Relaxed structures: Ti6Ga2Se

In Ti6Ga2Se, a fraction x of the Ga atoms was replaced by In. Every composition used one cell of 9 atoms with 2 of these sites, and the atoms and the lattice relaxed.

Ti6Ga2Se (Fm-3m), relaxed in HSE06 (our DFT code):
{"group": "Fm-3m", "cell": {"a": 8.588}, "sites": [["Ga", "8c", 0.25, 0.25, 0.25], ["Se", "4a", 0, 0, 0], ["Ti", "24e", 0, 0, 0.2791]]}

Ti6Ga2Se (Fm-3m), relaxed in r2SCAN+SOC (our DFT code):
{"group": "Fm-3m", "cell": {"a": 8.611}, "sites": [["Ga", "8c", 0.25, 0.25, 0.25], ["Se", "4a", 0, 0, 0], ["Ti", "24e", 0, 0, 0.2786]]}

Ti6Ga2Se (Fm-3m), relaxed in TM (VASP):
{"group": "Fm-3m", "cell": {"a": 8.561}, "sites": [["Ga", "8c", 0.25, 0.25, 0.25], ["Se", "4a", 0, 0, 0], ["Ti", "24e", 0, 0, 0.2774]]}

Ti6InGaSe (F-43m), relaxed in PBEsol (our DFT code):
{"group": "F-43m", "cell": {"a": 8.625}, "sites": [["Ga", "4c", 0.25, 0.25, 0.25], ["In", "4d", 0.25, 0.25, 0.75], ["Se", "4a", 0, 0, 0], ["Ti", "24f", 0, 0, 0.2787]]}

Ti6InGaSe (F-43m), relaxed in r2SCAN (our DFT code):
{"group": "F-43m", "cell": {"a": 8.704}, "sites": [["Ga", "4c", 0.25, 0.25, 0.25], ["In", "4d", 0.25, 0.25, 0.75], ["Se", "4a", 0, 0, 0], ["Ti", "24f", 0, 0, 0.2792]]}

Ti6InGaSe (F-43m), relaxed in r2SCAN+SOC (our DFT code):
{"group": "F-43m", "cell": {"a": 8.703}, "sites": [["Ga", "4c", 0.25, 0.25, 0.25], ["In", "4d", 0.25, 0.25, 0.75], ["Se", "4a", 0, 0, 0], ["Ti", "24f", 0, 0, 0.2792]]}

Ti6InGaSe (F-43m), relaxed in TM (VASP):
{"group": "F-43m", "cell": {"a": 8.668}, "sites": [["Ga", "4c", 0.25, 0.25, 0.25], ["In", "4d", 0.25, 0.25, 0.75], ["Se", "4a", 0, 0, 0], ["Ti", "24f", 0, 0, 0.2782]]}

Ti6In2Se (Fm-3m), relaxed in PBEsol (our DFT code):
{"group": "Fm-3m", "cell": {"a": 8.706}, "sites": [["In", "8c", 0.25, 0.25, 0.25], ["Se", "4a", 0, 0, 0], ["Ti", "24e", 0, 0, 0.2792]]}

Ti6In2Se (Fm-3m), relaxed in r2SCAN (our DFT code):
{"group": "Fm-3m", "cell": {"a": 8.789}, "sites": [["In", "8c", 0.25, 0.25, 0.25], ["Se", "4a", 0, 0, 0], ["Ti", "24e", 0, 0, 0.2799]]}

Ti6In2Se (Fm-3m), relaxed in r2SCAN+SOC (our DFT code):
{"group": "Fm-3m", "cell": {"a": 8.788}, "sites": [["In", "8c", 0.25, 0.25, 0.25], ["Se", "4a", 0, 0, 0], ["Ti", "24e", 0, 0, 0.2799]]}

Ti6In2Se (Fm-3m), relaxed in TM (VASP):
{"group": "Fm-3m", "cell": {"a": 8.743}, "sites": [["In", "8c", 0.25, 0.25, 0.25], ["Se", "4a", 0, 0, 0], ["Ti", "24e", 0, 0, 0.2785]]}
